Relaxed structures from a DFT study of C on Zr's site in ZrO2 (P21/c)

They can include metastable forms and reference structures, such as a clean host or a free molecule. Learned potentials proposed many of the starting structures, and made any amorphous part.

A periodic cell (CO48Zr23), relaxed in r2SCAN:
72
Lattice="6.0144 -5.2253 -5.2696 6.0144 5.2253 -5.2696 3.4302 0 10.5104" pbc="T T T"
O 8.444 0.816 -7.036
Zr 10.24 -0.229 -6.838
Zr 7.296 2.434 -6.36
O 9.017 -1.794 -5.984
O 10.866 1.288 -5.29
O 6.171 3.853 -5.284
O 6.265 -1.309 -5.146
O 11.411 -1.248 -5.143
O 8.048 1.838 -4.364
O 8.082 -3.679 -4.327
Zr 9.915 -2.318 -4.171
Zr 9.825 2.758 -4.214
Zr 6.891 0.202 -3.759
Zr 12.089 0.219 -3.724
O 8.647 -0.888 -3.459
O 5.338 1.291 -2.771
O 10.492 1.332 -2.737
O 5.169 -3.794 -2.566
O 5.867 -1.324 -2.545
O 10.98 -1.327 -2.526
O 5.677 3.777 -2.45
O 7.776 -4.268 -2.18
O 12.88 0.957 -1.916
O 2.514 0.87 -1.81
O 7.669 0.873 -1.828
Zr 4.234 -0.223 -1.559
Zr 9.371 -0.229 -1.533
Zr 14.608 -0.223 -1.518
Zr 6.459 2.387 -1.161
Zr 6.375 -2.805 -1.137
O 8.182 -1.774 -0.868
O 8.201 3.556 -0.872
O 3.071 -1.764 -0.802
O 4.898 1.273 -0.127
O 10.048 1.265 -0.13
O 5.404 -1.292 0.079
O 10.48 -1.287 0.118
O 7.31 -3.659 0.592
O 7.237 1.729 0.778
O 12.393 1.675 0.777
Zr 8.933 -2.423 1.052
Zr 8.961 2.823 1.097
Zr 6.056 0.241 1.497
Zr 11.173 0.21 1.539
O 2.604 -0.518 1.713
O 7.705 -0.962 1.807
O 7.765 4.291 1.843
O 12.847 -0.923 1.851
C 2.082 0.647 1.852
O 9.661 -3.905 2.43
O 9.576 1.343 2.494
O 4.473 1.359 2.499
O 4.853 -1.357 2.709
O 10.044 -1.375 2.735
O 10.14 3.876 2.683
O 6.803 0.895 3.395
Zr 8.507 -0.244 3.747
Zr 3.501 -0.255 3.831
Zr 10.697 -2.845 4.094
Zr 5.64 -2.871 4.164
Zr 5.656 2.419 4.167
O 7.279 -1.679 4.476
O 7.235 3.621 4.492
O 9.117 -3.838 4.985
O 4.075 1.247 5.12
O 9.197 1.214 5.133
O 4.546 -1.286 5.367
O 6.422 1.715 6.036
Zr 8.158 -2.503 6.367
Zr 8.158 2.901 6.356
Zr 5.258 0.211 6.778
O 6.937 -0.93 7.087

A periodic cell (CO48Zr23, charge +2), relaxed in r2SCAN:
72
Lattice="6.0144 -5.2253 -5.2696 6.0144 5.2253 -5.2696 3.4302 0 10.5104" pbc="T T T"
O 8.481 0.788 -7.064
Zr 10.316 -0.241 -6.88
Zr 7.352 -2.816 -6.415
Zr 7.411 2.293 -6.435
O 9.039 -1.797 -6.017
O 10.856 1.29 -5.312
O 11.416 -1.249 -5.187
O 6.236 -1.349 -5.145
O 6.08 5.047 -5.059
O 8.002 1.893 -4.387
O 8.111 -3.652 -4.326
Zr 9.94 -2.329 -4.172
Zr 9.816 2.77 -4.2
Zr 6.895 0.194 -3.757
Zr 12.044 0.231 -3.785
O 8.663 -0.879 -3.491
O 5.308 1.254 -2.775
O 10.471 1.335 -2.757
O 5.172 -3.794 -2.578
O 5.839 -1.316 -2.535
O 11.016 -1.335 -2.536
O 5.695 3.733 -2.504
O 7.769 -4.28 -2.195
O 7.663 0.856 -1.858
O 12.831 0.942 -1.94
O 2.507 0.871 -1.802
Zr 14.492 -0.2 -1.665
Zr 9.375 -0.238 -1.558
Zr 4.231 -0.214 -1.524
Zr 6.475 2.366 -1.168
Zr 6.383 -2.799 -1.14
O 8.19 -1.772 -0.871
O 8.21 3.515 -0.888
O 3.059 -1.771 -0.808
O 10.04 1.24 -0.147
O 4.899 1.271 -0.118
O 5.394 -1.298 0.098
O 10.521 -1.316 0.081
O 7.314 -3.665 0.582
O 7.237 1.695 0.778
O 12.374 1.66 0.787
Zr 8.935 -2.434 1.035
Zr 8.944 2.777 1.099
Zr 6.058 0.213 1.512
Zr 11.156 0.167 1.489
O 2.635 -0.502 1.694
O 7.724 -0.979 1.824
O 12.838 -0.956 1.842
C 2.092 0.653 1.837
O 7.735 4.278 1.772
O 9.626 -3.914 2.462
O 9.603 1.282 2.469
O 4.498 1.368 2.518
O 4.85 -1.355 2.735
O 10.081 -1.397 2.727
O 10.089 3.827 2.79
O 6.802 0.841 3.434
Zr 8.513 -0.272 3.738
Zr 3.479 -0.262 3.844
Zr 5.671 2.391 4.149
Zr 5.611 -2.861 4.168
O 7.325 -1.765 4.477
O 7.474 3.434 4.469
O 9.154 -4.005 5.106
O 4.098 1.231 5.13
O 9.235 1.29 5.114
O 4.527 -1.309 5.407
O 6.375 1.723 6.098
Zr 8.082 -2.451 6.432
Zr 8.047 2.815 6.413
Zr 5.199 0.183 6.817
O 6.888 -0.939 7.112

A periodic cell (CO48Zr23, charge -2), relaxed in r2SCAN:
72
Lattice="6.0144 -5.2253 -5.2696 6.0144 5.2253 -5.2696 3.4302 0 10.5104" pbc="T T T"
O 8.443 0.792 -7.021
Zr 10.272 -0.217 -6.824
Zr 7.296 -2.87 -6.385
Zr 7.308 2.423 -6.363
O 9.029 -1.779 -5.996
O 10.886 1.274 -5.285
O 6.142 3.803 -5.333
O 6.281 -1.319 -5.131
O 11.422 -1.249 -5.127
O 8.235 -3.739 -4.438
O 8.065 1.827 -4.373
Zr 9.908 -2.352 -4.169
Zr 9.846 2.827 -4.194
Zr 4.738 -2.507 -4.125
Zr 6.91 0.194 -3.75
Zr 12.064 0.247 -3.7
O 8.644 -0.919 -3.438
O 5.352 1.274 -2.772
O 10.462 1.36 -2.727
O 5.112 -3.784 -2.561
O 5.886 -1.347 -2.532
O 10.978 -1.308 -2.505
O 5.654 3.738 -2.436
O 2.535 0.859 -1.822
O 7.668 0.855 -1.821
O 12.803 0.891 -1.812
O 7.72 -4.304 -1.605
Zr 4.27 -0.24 -1.553
Zr 9.386 -0.227 -1.512
Zr 14.59 -0.212 -1.522
Zr 6.45 -2.877 -1.119
Zr 6.482 2.384 -1.14
O 8.241 3.467 -0.899
O 3.081 -1.778 -0.831
O 8.204 -1.721 -0.8
O 4.93 1.274 -0.128
O 10.041 1.277 -0.112
O 5.402 -1.257 0.095
O 10.521 -1.256 0.132
O 12.361 1.736 0.818
O 7.229 1.762 0.822
O 7.191 -3.428 0.885
Zr 8.947 -2.392 1.095
Zr 8.967 2.847 1.081
C 1.775 0.304 1.261
Zr 6.043 0.23 1.524
Zr 11.19 0.229 1.547
O 2.818 -0.495 1.613
O 7.772 -0.853 1.812
O 12.877 -0.892 1.823
O 7.789 4.364 1.806
O 9.673 -3.904 2.451
O 4.521 1.405 2.536
O 9.592 1.365 2.505
O 4.91 -1.347 2.717
O 10.149 3.886 2.676
O 10.066 -1.379 2.751
O 6.813 0.891 3.442
Zr 8.518 -0.242 3.757
Zr 3.354 -0.132 3.758
Zr 5.603 -2.82 4.162
Zr 5.645 2.418 4.182
O 7.298 -1.698 4.451
O 7.243 3.597 4.475
O 9.091 -3.828 4.97
O 9.208 1.197 5.146
O 4.075 1.286 5.155
O 4.52 -1.247 5.354
O 6.424 1.727 6.061
Zr 8.155 2.885 6.359
Zr 5.248 0.204 6.766
O 6.96 -0.913 7.068

A periodic cell (CO48Zr23, charge -1, atomic moments summing to 0.7 μB), relaxed in r2SCAN:
72
Lattice="6.0144 -5.2253 -5.2696 6.0144 5.2253 -5.2696 3.4302 0 10.5104" pbc="T T T"
O 8.447 0.815 -7.029
Zr 10.247 -0.228 -6.816
Zr 7.298 -2.883 -6.365
Zr 7.298 2.43 -6.359
O 9.024 -1.78 -5.99
O 10.877 1.294 -5.291
O 6.165 3.843 -5.293
O 6.27 -1.309 -5.133
O 11.408 -1.252 -5.131
O 8.142 -3.648 -4.366
O 8.055 1.83 -4.377
Zr 9.88 -2.352 -4.155
Zr 9.802 2.834 -4.193
Zr 4.735 -2.506 -4.137
Zr 6.9 0.204 -3.754
Zr 12.064 0.231 -3.725
O 8.653 -0.875 -3.452
O 5.345 1.29 -2.772
O 10.48 1.362 -2.738
O 5.153 -3.794 -2.567
O 5.878 -1.335 -2.533
O 10.972 -1.312 -2.509
O 5.672 3.773 -2.439
O 7.798 -4.246 -2.174
O 12.867 0.962 -1.912
O 2.535 0.864 -1.82
O 7.671 0.882 -1.828
Zr 4.257 -0.231 -1.552
Zr 9.372 -0.223 -1.524
Zr 14.6 -0.218 -1.523
Zr 6.416 -2.853 -1.155
Zr 6.465 2.394 -1.149
O 8.206 3.553 -0.871
O 3.07 -1.759 -0.809
O 8.188 -1.749 -0.842
O 4.922 1.269 -0.129
O 10.053 1.269 -0.127
O 5.411 -1.293 0.086
O 10.492 -1.281 0.13
O 7.322 -3.659 0.61
O 7.256 1.723 0.78
O 12.387 1.687 0.788
Zr 8.949 -2.422 1.064
Zr 8.966 2.84 1.09
Zr 6.066 0.237 1.502
Zr 11.18 0.211 1.548
O 2.713 -0.519 1.718
O 7.723 -0.962 1.818
C 1.864 0.556 1.767
O 7.756 4.293 1.847
O 12.856 -0.914 1.851
O 9.675 -3.913 2.437
O 9.587 1.35 2.494
O 4.528 1.378 2.506
O 4.902 -1.338 2.732
O 10.141 3.88 2.682
O 10.061 -1.386 2.752
O 6.837 0.906 3.4
Zr 8.526 -0.255 3.751
Zr 3.463 -0.212 3.771
Zr 5.632 -2.85 4.166
Zr 5.662 2.417 4.162
O 7.287 -1.676 4.483
O 7.234 3.63 4.498
O 9.099 -3.844 4.987
O 9.203 1.211 5.136
O 4.082 1.263 5.112
O 4.536 -1.27 5.364
O 6.431 1.715 6.036
Zr 8.159 2.907 6.362
Zr 5.261 0.209 6.77
O 6.946 -0.931 7.088

A periodic cell (CO48Zr23, charge +1, atomic moments summing to 0.9 μB), relaxed in r2SCAN:
72
Lattice="6.0144 -5.2253 -5.2696 6.0144 5.2253 -5.2696 3.4302 0 10.5104" pbc="T T T"
O 8.453 0.812 -7.04
Zr 10.262 -0.222 -6.837
Zr 7.314 2.372 -6.389
O 9.035 -1.79 -5.987
O 10.855 1.296 -5.298
O 6.053 3.855 -5.274
O 11.42 -1.243 -5.156
O 6.269 -1.302 -5.15
O 8.016 1.863 -4.367
O 8.094 -3.661 -4.322
Zr 9.928 -2.318 -4.171
Zr 9.814 2.762 -4.208
Zr 4.731 -2.504 -4.144
Zr 4.659 2.827 -4.052
Zr 6.897 0.193 -3.753
Zr 12.079 0.229 -3.747
O 8.669 -0.871 -3.469
O 5.329 1.27 -2.749
O 10.49 1.339 -2.74
O 5.174 -3.799 -2.571
O 5.863 -1.324 -2.543
O 11.019 -1.332 -2.524
O 5.688 3.763 -2.457
O 7.771 -4.258 -2.181
O 12.864 0.957 -1.922
O 2.518 0.877 -1.817
O 7.671 0.864 -1.824
Zr 14.596 -0.12 -1.591
Zr 4.226 -0.234 -1.543
Zr 9.384 -0.224 -1.54
Zr 6.382 -2.797 -1.141
Zr 6.471 2.372 -1.145
O 8.199 -1.772 -0.876
O 8.201 3.542 -0.873
O 3.025 -1.753 -0.789
O 4.897 1.268 -0.119
O 10.043 1.262 -0.125
O 5.388 -1.297 0.082
O 10.522 -1.296 0.096
O 7.309 -3.643 0.592
O 7.231 1.735 0.795
O 12.396 1.668 0.776
Zr 8.937 -2.409 1.035
Zr 8.952 2.821 1.107
Zr 6.053 0.231 1.498
Zr 11.17 0.201 1.523
O 2.569 -0.512 1.706
O 7.71 -0.957 1.802
O 7.778 4.33 1.808
O 12.841 -0.941 1.862
C 2.073 0.661 1.853
O 9.666 -3.893 2.416
O 9.588 1.333 2.492
O 4.475 1.362 2.512
O 10.052 -1.372 2.724
O 4.837 -1.349 2.709
O 10.131 3.876 2.715
O 6.805 0.888 3.404
Zr 8.509 -0.251 3.747
Zr 3.482 -0.258 3.832
Zr 10.722 -2.825 4.092
Zr 5.649 2.39 4.148
Zr 5.626 -2.86 4.17
O 7.282 -1.691 4.474
O 7.379 3.575 4.468
O 9.146 -3.843 4.983
O 4.087 1.246 5.112
O 9.196 1.222 5.139
O 4.536 -1.293 5.373
O 6.398 1.715 6.041
Zr 5.252 0.185 6.784
O 6.933 -0.94 7.093

A periodic cell (CO48Zr23, charge +3, atomic moments summing to 0.9 μB), relaxed in r2SCAN:
72
Lattice="6.0144 -5.2253 -5.2696 6.0144 5.2253 -5.2696 3.4302 0 10.5104" pbc="T T T"
O 8.512 0.783 -7.083
Zr 10.358 -0.221 -6.917
Zr 7.406 -2.746 -6.421
Zr 7.425 2.26 -6.433
O 9.074 -1.781 -6.053
O 10.857 1.307 -5.33
O 11.428 -1.238 -5.209
O 6.247 -1.385 -5.136
O 6.12 5.105 -4.971
O 8.008 1.877 -4.393
O 8.104 -3.624 -4.322
Zr 9.967 -2.325 -4.168
Zr 9.814 2.777 -4.196
Zr 4.62 -2.382 -4.049
Zr 12.024 0.251 -3.812
Zr 6.913 0.183 -3.741
O 8.675 -0.886 -3.497
O 10.475 1.341 -2.765
O 5.306 1.238 -2.75
O 5.199 -3.776 -2.604
O 5.826 -1.294 -2.52
O 11.035 -1.332 -2.543
O 5.725 3.725 -2.548
O 7.788 -4.249 -2.182
O 12.828 0.938 -1.958
O 7.676 0.859 -1.863
O 2.483 0.871 -1.768
Zr 14.431 -0.26 -1.748
Zr 9.388 -0.238 -1.562
Zr 4.222 -0.201 -1.49
Zr 6.485 2.368 -1.172
Zr 6.394 -2.776 -1.14
O 8.192 -1.753 -0.859
O 8.223 3.505 -0.897
O 3.039 -1.761 -0.796
O 10.061 1.243 -0.151
O 4.901 1.284 -0.104
O 5.387 -1.287 0.107
O 10.531 -1.317 0.076
O 7.313 -3.651 0.585
O 7.247 1.689 0.771
O 12.409 1.657 0.77
Zr 8.934 -2.429 1.04
Zr 8.96 2.745 1.081
Zr 6.061 0.216 1.522
Zr 11.184 0.163 1.474
O 2.635 -0.474 1.696
O 7.735 4.278 1.737
O 7.727 -0.977 1.838
O 12.887 -0.935 1.801
C 2.106 0.685 1.851
O 9.603 -3.903 2.511
O 9.622 1.275 2.466
O 4.506 1.378 2.532
O 10.109 -1.382 2.717
O 4.852 -1.348 2.742
O 10.075 3.824 2.818
O 6.813 0.852 3.445
Zr 8.517 -0.268 3.73
Zr 3.481 -0.262 3.854
Zr 5.62 -2.853 4.16
Zr 5.658 2.389 4.157
O 7.343 -1.766 4.486
O 7.498 3.43 4.495
O 9.091 -4.13 5.135
O 9.235 1.27 5.129
O 4.086 1.232 5.152
O 4.532 -1.31 5.42
O 6.341 1.714 6.123
Zr 8.026 2.734 6.441
Zr 5.16 0.186 6.847
O 6.864 -0.922 7.139

A periodic cell (CO96Zr47), relaxed in r2SCAN:
144
Lattice="-4.2916 10.4506 -5.2504 -4.2916 -10.4506 -5.2504 -6.8758 0 10.5295" pbc="T T T"
O -8.891 -1.437 -7.701
O -6.81 0.967 -7.415
O -6.926 -4.331 -7.069
Zr -10.315 -0.197 -6.817
Zr -8.148 -2.82 -6.38
Zr -8.214 2.443 -6.362
O -6.387 -1.665 -6.104
O -6.395 3.473 -6.092
O -4.613 -9.047 -5.496
O -4.542 -3.948 -5.374
O -4.508 1.246 -5.356
O -4.518 6.453 -5.358
O -9.704 1.277 -5.292
O -9.198 -1.254 -5.116
O -7.28 1.592 -4.618
O -7.354 -3.47 -4.44
O -7.34 6.949 -4.434
Zr -5.647 2.818 -4.17
Zr -5.579 -7.692 -4.134
Zr -10.774 -2.366 -4.149
Zr -5.639 -2.4 -4.132
Zr -5.58 8.13 -4.144
Zr -8.522 -5.005 -3.731
Zr -3.398 -5.004 -3.731
Zr -8.549 0.216 -3.727
Zr -3.357 0.226 -3.677
Zr -3.404 5.446 -3.73
Zr -8.537 5.467 -3.722
O -6.801 -6.1 -3.439
O -6.82 -0.893 -3.426
O -11.959 -0.849 -3.418
O -6.857 4.283 -3.432
O -4.974 6.525 -2.755
O -10.114 -3.87 -2.727
O -4.965 -3.863 -2.742
O -10.119 1.349 -2.707
O -4.973 1.349 -2.747
O -5.098 -8.979 -2.576
O -4.452 -6.509 -2.516
O -9.638 -1.328 -2.493
O -4.493 -1.335 -2.506
O -9.652 3.88 -2.495
O -4.484 3.885 -2.525
O -7.79 -4.334 -1.808
O -2.62 -4.329 -1.824
O -12.956 0.887 -1.775
O -7.76 0.925 -1.849
O -2.642 0.891 -1.809
O -7.788 6.102 -1.811
Zr -6.071 -5.435 -1.54
Zr -11.227 -0.195 -1.508
Zr -6.048 -0.21 -1.523
Zr -6.05 5.012 -1.53
Zr -8.97 -2.809 -1.103
Zr -3.808 -2.819 -1.077
Zr -8.96 2.4 -1.101
Zr -3.814 2.408 -1.097
Zr -8.961 7.635 -1.093
O -7.251 -6.942 -0.789
O -12.383 -1.745 -0.795
O -7.262 -1.717 -0.803
O -2.179 -1.658 -0.784
O -7.25 3.502 -0.799
O -2.118 3.529 -0.815
O -7.26 8.734 -0.789
O -12.42 3.452 -0.71
O -5.407 -3.961 -0.104
O -10.583 -3.91 -0.084
O -10.555 1.295 -0.085
O -5.404 1.283 -0.116
O -10.546 6.5 -0.097
O -5.399 6.506 -0.117
O -10.074 -6.456 0.122
O -4.905 -6.512 0.105
O -4.944 -1.263 0.125
O -10.068 -1.247 0.136
O -10.047 3.982 0.142
O -4.921 3.973 0.112
O -8.235 -8.688 0.836
O -8.234 -3.491 0.824
O -8.224 1.746 0.827
O -3.078 1.753 0.822
O -8.219 6.993 0.838
O -13.403 -3.38 0.912
O -13.371 1.559 0.975
Zr -6.503 -7.627 1.121
Zr -11.625 -2.447 1.06
Zr -6.494 -2.396 1.112
Zr -6.48 2.848 1.106
Zr -11.541 2.913 1.137
Zr -9.401 -5.011 1.544
Zr -9.396 0.238 1.532
Zr -4.257 0.23 1.529
Zr -9.385 5.499 1.567
O -12.848 -0.506 1.736
O -7.701 -0.883 1.826
O -2.559 -0.862 1.819
O -12.827 4.324 1.839
O -7.674 4.37 1.822
O -7.694 -6.113 1.863
C -13.367 0.658 1.881
O -10.962 -3.884 2.522
O -5.84 -3.89 2.524
O -5.858 1.35 2.509
O -10.978 1.374 2.545
O -10.99 6.593 2.538
O -10.606 -1.352 2.748
O -5.369 -1.349 2.743
O -5.342 3.887 2.739
O -10.471 9.128 2.72
O -10.51 -6.587 2.761
O -10.475 3.909 2.76
O -8.654 -4.373 3.473
O -8.681 0.85 3.467
O -3.542 0.867 3.457
O -8.657 6.103 3.489
Zr -6.918 -0.214 3.736
Zr -6.925 5.026 3.723
Zr -6.926 -5.456 3.757
Zr -12.1 -5.445 3.761
Zr -12.085 5.01 3.761
Zr -11.958 -0.252 3.873
Zr -9.913 -8.07 4.137
Zr -4.679 2.396 4.147
Zr -9.823 -2.861 4.176
Zr -9.816 2.411 4.179
Zr -9.887 7.686 4.188
O -8.126 -1.732 4.446
O -8.091 3.478 4.431
O -6.26 1.282 5.131
O -11.004 9.096 5.265
O -10.904 -6.489 5.394
O -10.901 -1.284 5.409
O -5.79 -1.257 5.362
O -10.943 3.925 5.389
O -9.073 -3.497 6.073
O -9.075 1.753 6.09
Zr -7.349 -2.381 6.371
Zr -7.344 2.84 6.358
Zr -5.114 0.221 6.774
O -8.532 -0.884 7.11
O -8.522 4.383 7.056
O -6.675 1.344 7.735
Zr -7.746 -0.208 9.054

A periodic cell (CO96Zr47, charge +2), relaxed in r2SCAN:
144
Lattice="-4.2916 10.4506 -5.2504 -4.2916 -10.4506 -5.2504 -6.8758 0 10.5295" pbc="T T T"
O -8.487 -0.187 -10.283
O -8.888 -1.453 -7.725
O -6.812 0.963 -7.43
O -6.919 -4.35 -7.058
Zr -10.293 -0.185 -6.808
Zr -8.13 -2.815 -6.375
Zr -8.192 2.453 -6.354
O -6.374 -1.675 -6.117
O -6.374 3.493 -6.098
O -4.565 -9.236 -5.371
O -4.519 -3.994 -5.364
O -4.5 1.264 -5.369
O -4.466 6.608 -5.38
O -9.681 1.279 -5.289
O -9.175 -1.25 -5.126
O -7.257 1.606 -4.618
O -7.336 -3.471 -4.44
O -7.346 6.987 -4.388
Zr -5.636 2.845 -4.178
Zr -5.637 -7.641 -4.053
Zr -10.759 -2.358 -4.149
Zr -5.623 -2.411 -4.131
Zr -5.679 8.101 -4.073
Zr -8.528 -4.983 -3.728
Zr -3.383 -5.025 -3.723
Zr -8.52 0.219 -3.729
Zr -3.399 0.245 -3.729
Zr -8.546 5.447 -3.702
Zr -3.384 5.475 -3.722
O -6.798 -6.083 -3.425
O -11.96 -0.862 -3.398
O -6.782 -0.893 -3.429
O -6.842 4.303 -3.432
O -4.974 1.361 -2.754
O -4.977 6.518 -2.76
O -10.1 -3.868 -2.722
O -4.938 -3.85 -2.728
O -10.098 1.348 -2.705
O -5.094 -8.963 -2.57
O -4.456 -6.486 -2.492
O -9.616 -1.324 -2.497
O -4.44 -1.326 -2.495
O -9.63 3.881 -2.499
O -4.463 3.896 -2.525
O -7.776 -4.321 -1.804
O -2.604 -4.324 -1.811
O -12.925 0.9 -1.773
O -7.74 0.918 -1.849
O -2.665 0.892 -1.839
O -7.781 6.104 -1.799
Zr -6.062 -5.414 -1.506
Zr -11.188 -0.189 -1.505
Zr -6.028 -0.208 -1.521
Zr -6.043 5.014 -1.521
Zr -8.948 -2.798 -1.097
Zr -3.781 -2.808 -1.087
Zr -8.937 2.394 -1.102
Zr -3.828 2.425 -1.096
Zr -8.943 7.647 -1.086
O -7.233 -6.943 -0.783
O -1.961 -1.763 -0.778
O -12.367 -1.729 -0.789
O -7.234 -1.711 -0.795
O -2.049 3.445 -0.823
O -7.231 3.501 -0.796
O -7.243 8.746 -0.779
O -12.399 3.454 -0.722
O -10.569 -3.908 -0.082
O -5.356 -3.946 -0.103
O -10.538 1.3 -0.081
O -5.395 1.286 -0.11
O -10.527 6.499 -0.107
O -5.385 6.51 -0.113
O -10.051 -6.458 0.129
O -4.893 -6.507 0.117
O -4.895 -1.26 0.123
O -10.05 -1.243 0.138
O -10.033 3.977 0.127
O -4.895 3.975 0.113
O -8.222 -8.702 0.85
O -8.211 -3.483 0.828
O -3.076 1.749 0.825
O -8.21 1.75 0.831
O -8.204 6.994 0.847
O -13.417 -3.304 0.906
O -13.344 1.587 0.975
Zr -6.488 -7.632 1.124
Zr -11.589 -2.432 1.076
Zr -6.475 -2.383 1.118
Zr -6.466 2.842 1.111
Zr -11.511 2.907 1.153
Zr -9.378 -5.001 1.545
Zr -9.375 0.241 1.54
Zr -4.27 0.243 1.547
Zr -9.356 5.464 1.515
O -12.814 -0.487 1.719
O -7.68 -0.873 1.833
O -2.586 -0.876 1.841
O -12.802 4.332 1.846
O -7.64 4.367 1.83
O -7.673 -6.109 1.859
C -13.354 0.669 1.867
O -10.953 -3.882 2.527
O -5.83 -3.888 2.523
O -10.959 1.383 2.55
O -5.85 1.356 2.53
O -10.937 6.552 2.507
O -5.31 3.887 2.747
O -10.48 -6.587 2.775
O -10.59 -1.348 2.751
O -5.361 -1.341 2.761
O -10.445 3.912 2.755
O -10.502 9.091 2.825
O -8.645 -4.381 3.476
O -8.669 0.855 3.482
O -3.518 0.875 3.464
O -8.612 6.092 3.473
Zr -6.902 -5.437 3.742
Zr -6.853 5.001 3.73
Zr -12.085 -5.464 3.762
Zr -6.915 -0.216 3.759
Zr -12.06 5.037 3.753
Zr -11.957 -0.248 3.861
Zr -9.818 -8.039 4.141
Zr -9.739 7.575 4.107
Zr -9.811 -2.868 4.179
Zr -9.793 2.423 4.176
Zr -4.66 2.387 4.165
O -8.104 -1.758 4.44
O -8.069 3.493 4.437
O -6.252 1.28 5.161
O -10.903 -6.583 5.421
O -10.904 -1.286 5.401
O -5.784 -1.263 5.408
O -10.936 4 5.381
O -9.063 -3.509 6.08
O -9.073 1.774 6.098
Zr -7.34 -2.412 6.368
Zr -7.333 2.848 6.359
Zr -5.097 0.221 6.799
O -8.549 -0.883 7.04
O -8.499 4.41 7.051
O -6.673 1.356 7.78
Zr -7.839 -0.18 8.902

A periodic cell (CO96Zr47, charge +4), relaxed in r2SCAN:
144
Lattice="-4.2916 10.4506 -5.2504 -4.2916 -10.4506 -5.2504 -6.8758 0 10.5295" pbc="T T T"
O -7.709 -0.923 -8.927
C -7.388 1.303 -8.416
O -8.674 1.493 -8.245
O -8.643 -1.317 -7.87
O -6.816 0.974 -7.289
O -6.892 -4.318 -7.093
Zr -10.442 -0.253 -6.754
Zr -8.064 -2.879 -6.316
Zr -8.157 2.578 -6.209
O -6.403 -1.622 -6.143
O -6.403 3.532 -6.012
O -4.671 -9.023 -5.575
O -9.672 1.282 -5.47
O -4.546 -3.927 -5.386
O -4.517 6.51 -5.354
O -4.537 1.286 -5.341
O -9.221 -1.282 -5.207
O -4.04 9.156 -4.916
O -7.318 -3.501 -4.479
O -7.319 1.685 -4.497
O -7.403 6.919 -4.459
Zr -5.657 -7.573 -4.26
Zr -5.606 -2.391 -4.151
Zr -5.748 7.962 -4.15
Zr -10.787 -2.406 -4.134
Zr -5.628 2.867 -4.11
Zr -8.538 0.193 -3.754
Zr -8.56 -5.017 -3.736
Zr -3.402 -5.008 -3.717
Zr -3.385 0.247 -3.709
Zr -8.604 5.439 -3.67
Zr -3.393 5.442 -3.717
O -6.853 -6.116 -3.433
O -6.821 -0.901 -3.449
O -6.866 4.33 -3.402
O -12.033 -0.969 -3.329
O -10.118 1.312 -2.768
O -10.128 -3.887 -2.733
O -4.964 -3.854 -2.747
O -4.988 1.371 -2.729
O -4.974 6.601 -2.704
O -4.545 -6.528 -2.48
O -9.635 -1.345 -2.542
O -4.483 -1.327 -2.516
O -9.67 3.868 -2.471
O -4.504 3.92 -2.506
O -7.783 -4.311 -1.862
O -7.784 0.886 -1.851
O -2.62 -4.319 -1.827
O -12.945 0.913 -1.779
O -2.668 0.919 -1.846
O -7.791 6.159 -1.819
Zr -6.114 -5.427 -1.526
Zr -11.232 -0.215 -1.508
Zr -6.061 -0.211 -1.527
Zr -6.096 5.015 -1.501
Zr -8.939 -2.81 -1.128
Zr -3.844 -2.827 -1.119
Zr -8.973 2.371 -1.107
Zr -3.865 2.42 -1.098
Zr -9.039 7.61 -1.073
O -7.24 -1.72 -0.797
O -2.039 -1.737 -0.779
O -7.281 3.499 -0.788
O -2.16 3.577 -0.808
O -7.289 -6.916 -0.75
O -12.463 3.44 -0.655
O -7.321 8.794 -0.748
O -12.484 -1.598 -0.598
O -10.547 -3.951 -0.11
O -5.411 -3.965 -0.11
O -10.585 1.272 -0.092
O -5.4 1.268 -0.104
O -10.568 6.476 -0.079
O -5.388 6.494 -0.099
O -10.067 -6.491 0.115
O -10.044 -1.29 0.092
O -4.904 -1.275 0.126
O -4.95 3.945 0.118
O -4.941 -6.507 0.162
O -10.083 3.943 0.164
O -8.202 -8.803 0.781
O -8.208 -3.537 0.798
O -8.229 1.698 0.806
O -3.025 1.689 0.779
O -8.207 6.938 0.798
O -13.358 -3.458 0.87
Zr -11.544 -2.561 1.013
Zr -6.544 -7.656 1.129
Zr -6.499 -2.402 1.117
O -13.586 1.611 1.087
Zr -6.51 2.824 1.112
Zr -11.58 2.865 1.163
Zr -9.359 -5.048 1.541
Zr -9.414 0.214 1.515
Zr -4.267 0.222 1.514
Zr -9.4 5.468 1.541
O -7.739 -0.931 1.85
O -7.7 4.331 1.843
O -7.726 -6.207 1.919
O -2.509 -0.914 1.881
O -12.88 4.266 1.901
O -10.929 -3.932 2.518
O -5.871 -3.898 2.546
O -11.029 1.327 2.536
O -5.818 1.325 2.513
O -10.98 6.56 2.545
O -10.516 -6.611 2.748
O -10.792 -1.343 2.653
O -5.353 3.878 2.736
O -5.365 -1.339 2.763
O -10.498 3.889 2.761
O -10.546 9.115 2.878
O -8.706 0.847 3.444
O -3.42 0.96 3.385
O -8.646 -4.379 3.471
O -8.615 6.166 3.454
Zr -12.059 -5.435 3.729
Zr -6.91 4.991 3.712
Zr -6.955 -5.498 3.8
Zr -6.952 -0.232 3.75
Zr -12.068 5.029 3.755
Zr -11.962 -0.178 3.878
Zr -9.923 -8.075 4.121
Zr -9.825 -2.872 4.17
Zr -9.816 2.415 4.175
Zr -4.702 2.395 4.151
Zr -9.818 7.611 4.185
O -8.111 3.497 4.44
O -8.155 -1.733 4.472
O -6.26 1.267 5.117
O -10.934 -6.464 5.378
O -10.906 -1.254 5.375
O -5.83 -1.291 5.424
O -10.941 3.963 5.397
O -9.084 -3.524 6.062
O -9.08 1.743 6.065
Zr -7.353 2.828 6.349
Zr -7.391 -2.389 6.417
Zr -5.129 0.192 6.801
O -8.561 -0.867 7.102
O -8.542 4.354 7.073
O -6.685 1.317 7.709
Zr -7.833 -0.126 9.013
